MgCdCr3O8 (P63mc)

The starting structure is that of Mg2Mo3O8 (P63mc), with Mo replaced by Cr, and the Mg on one of its sites replaced by Cd.

Method
VASP relaxed the atoms and the lattice in PBE+U, with PBE PAW potentials (O, Mg, Cr_pv, Cd), a 520 eV cutoff, Gaussian smearing of 0.05 eV, U = 3.7 eV on Cr d and 5×5×2 k-points along the computed cell's own vectors. r2SCAN was run once at that geometry, with no U, from the same starting spins. Its potential for Cr has the 3p shell in the core. The spins are collinear and spin–orbit coupling is left out, so no moment has an orbital part. An atom's moment is the part within a sphere round it, so the atoms' moments needn't add up to the cell's. In a test, such moments on V to Ni lay typically 0.2 to 0.4 μB from measured ordered moments. In a test, a search of spin orders like the one below ended with antiparallel spins for three in four known antiferromagnets, and with parallel ones for seven in eight ferromagnets.

Computing times, on virtual CPUs of a shared server
Method | k-points | Work | Runs | Total CPU time
PBE+U (VASP) | 5×5×2 | 1 cell of 26 atoms, relaxed | 4 | 2.3 h
r2SCAN (VASP) | 5×5×2 | 1 cell of 26 atoms, fixed geometry | 1 | 47 min
A total includes any relaxation, mostly from another method's geometry, and further runs for band edges, spin states, other properties or references, whose cells and meshes can differ.

The PBE+U formation energy is against the pure elements, each relaxed by the same method but with no U on Cr. It includes the fitted corrections of Wang et al. (2021) that the Materials Project uses: −0.687 eV for each O and −1.999 eV for each Cr. In a test on known compounds, such values lay typically 0.05 eV per atom from measured enthalpies, and over 0.18 in one case of ten. It doesn't show whether the crystal is stable against other compounds.

Structure
The crystal is hexagonal, P63mc (No. 186), with a = 5.917 Å, c = 10.027 Å. These and the sites are of the conventional cell, and the computed one has 26 atoms.

Element | Site | Position | Spin moment in PBE+U (μB) | Spin moment in r2SCAN (μB)
O | 2a | 0, 0, 0.1498 | −0.03 | 0.02
O | 2b | 2/3, 1/3, 0.3656 | −0.01 | 0.02
O | 6c | 0.5136, 0.0271, 0.1473 | −0.07 | −0.06
O | 6c | 0.1532, 0.3064, 0.3472 | −0.18 | −0.21
Mg | 2b | 1/3, 2/3, 0.0696 | 0.00 | 0.00
Cr | 6c | 0.3265, 0.1632, 0.2541 | 2.26 | 2.24
Cd | 2b | 1/3, 2/3, 0.4732 | 0.00 | 0.00

Results
Property | Method and value
Net spin moment of the 26-atom cell | PBE+U gives 12.00 μB, r2SCAN gives 12.00 μB
Formation energy | PBE+U gives −2.095 eV/atom
Volume | PBE+U gives 11.69 Å³ per atom

In PBE+U the state given has parallel spins, and a gap at the computed k-points. Its spins started with sizes of 4 μB on Cr. The crystal was first relaxed from a start with parallel spins, and two other patterns of signs were then tried at that geometry. The first state is the one given. The nearest other had antiparallel spins that cancel, and lay 2 meV per atom of Cr above it. So small a difference leaves the true order open. The relaxation kept the symmetry of the atoms and their starting spins. Any distortions of under 0.02 Å were then averaged out.